Relaxed structures: Ti2SiGe

In Ti2SiGe, one Ge atom in 8 was replaced by Ga, As or In. All runs used one cell of 32 atoms, in which the atoms and the lattice relaxed.

Ti2SiGe (Pmmm), relaxed in PBEsol (Quantum ESPRESSO):
{"group": "Pmmm", "cell": {"a": 3.615, "b": 3.765, "c": 4.371}, "sites": [["Ge", "1h", 0.5, 0.5, 0.5], ["Si", "1e", 0, 0.5, 0], ["Ti", "1b", 0.5, 0, 0], ["Ti", "1c", 0, 0, 0.5]]}

Ga substituting for Ge in Ti2SiGe (Pmmm), 1 in 8, relaxed in PBEsol (Quantum ESPRESSO):
{"group": "Fmmm", "cell": {"a": 8.6, "b": 14.575, "c": 15.13}, "sites": [["Ga", "4a", 0, 0, 0], ["Ge", "4b", 0, 0, 0.5], ["Ge", "8c", 0, 0.25, 0.25], ["Ge", "8h", 0, 0.2491, 0], ["Ge", "8i", 0, 0, 0.2516], ["Si", "16k", 0.25, 0.1254, 0.25], ["Si", "16o", 0.2415, 0.1241, 0], ["Ti", "16j", 0.25, 0.25, 0.1247], ["Ti", "16m", 0, 0.1252, 0.3765], ["Ti", "16m", 0, 0.1258, 0.1271], ["Ti", "16n", 0.2475, 0, 0.1253]]}

As substituting for Ge in Ti2SiGe (Pmmm), 1 in 8, relaxed in PBEsol (Quantum ESPRESSO):
{"group": "Fmmm", "cell": {"a": 8.88, "b": 14.425, "c": 14.941}, "sites": [["As", "4a", 0, 0, 0], ["Ge", "4b", 0, 0, 0.5], ["Ge", "8c", 0, 0.25, 0.25], ["Ge", "8h", 0, 0.2489, 0.5], ["Ge", "8i", 0, 0, 0.2483], ["Si", "16k", 0.25, 0.1247, 0.25], ["Si", "16o", 0.2377, 0.1259, 0.5], ["Ti", "16j", 0.25, 0.25, 0.1254], ["Ti", "16m", 0, 0.1246, 0.1229], ["Ti", "16m", 0, 0.1246, 0.3732], ["Ti", "16n", 0.248, 0, 0.3754]]}

In substituting for Ge in Ti2SiGe (Pmmm), 1 in 8, relaxed in PBEsol (Quantum ESPRESSO):
{"group": "Fmmm", "cell": {"a": 8.667, "b": 14.624, "c": 15.186}, "sites": [["Ge", "4b", 0, 0, 0.5], ["Ge", "8c", 0, 0.25, 0.25], ["Ge", "8h", 0, 0.2485, 0], ["Ge", "8i", 0, 0, 0.2511], ["In", "4a", 0, 0, 0], ["Si", "16k", 0.25, 0.1257, 0.25], ["Si", "16o", 0.2498, 0.1254, 0], ["Ti", "16j", 0.25, 0.25, 0.1253], ["Ti", "16m", 0, 0.1253, 0.3754], ["Ti", "16m", 0, 0.129, 0.1302], ["Ti", "16n", 0.2494, 0, 0.1269]]}
